Relaxed structures: Co2Ni2Cu3

The amount of Pt in Co2Ni2Cu3 was varied, by putting it in place of one Ni atom in cells of 28 and 14 atoms. In each cell the atoms and the lattice relaxed.

Co2Ni2Cu3 (R-3m), spin-polarized, relaxed in PBEsol:
{"group": "R-3m", "cell": {"a": 2.469, "c": 42.841}, "sites": [["Co", "6c", 0, 0, 0.4306], ["Cu", "3a", 0, 0, 0], ["Cu", "6c", 0, 0, 0.2845], ["Ni", "6c", 0, 0, 0.143]]}

Pt substituting for Ni in Co2Ni2Cu3 (R-3m), 12.5% Pt, spin-polarized, relaxed in PBEsol:
{"group": "R3m", "cell": {"a": 4.975, "c": 43.032}, "sites": [["Co", "3a", 0, 0, 0.4299], ["Co", "3a", 0, 0, 0.5705], ["Co", "9b", 0.0007, 0.5003, 0.57], ["Co", "9b", 0.0069, 0.5035, 0.4292], ["Cu", "3a", 0, 0, 0.2847], ["Cu", "3a", 0, 0, 0.7144], ["Cu", "3a", 0, 0, 0.9999], ["Cu", "9b", 0.0005, 0.5002, 0.9997], ["Cu", "9b", 0.1668, 0.3336, 0.0483], ["Cu", "9b", 0.1669, 0.3337, 0.6181], ["Ni", "3a", 0, 0, 0.8576], ["Ni", "9b", 0.0002, 0.5001, 0.143], ["Ni", "9b", 0.1687, 0.3373, 0.1916], ["Pt", "3a", 0, 0, 0.1432]]}

Pt substituting for Ni in Co2Ni2Cu3 (R-3m), 25% Pt, spin-polarized, relaxed in PBEsol:
14
Lattice="1.2613 2.1846 0 -1.2613 2.1846 0 -1.2613 -0.7282 28.6358" pbc="T T T"
Cu 0 2.913 1.93
Co 0 1.456 3.962
Pt -1.261 2.185 6.15
Ni 0 2.913 8.384
Co 0 1.456 10.306
Cu -1.261 2.185 12.356
Cu -1.261 0.728 14.416
Cu 0 1.456 16.477
Co -1.261 2.185 18.524
Ni -1.261 0.728 20.459
Ni 0 1.456 22.461
Co -1.261 2.185 24.396
Cu -1.261 0.728 26.443
Cu 0 1.456 28.504
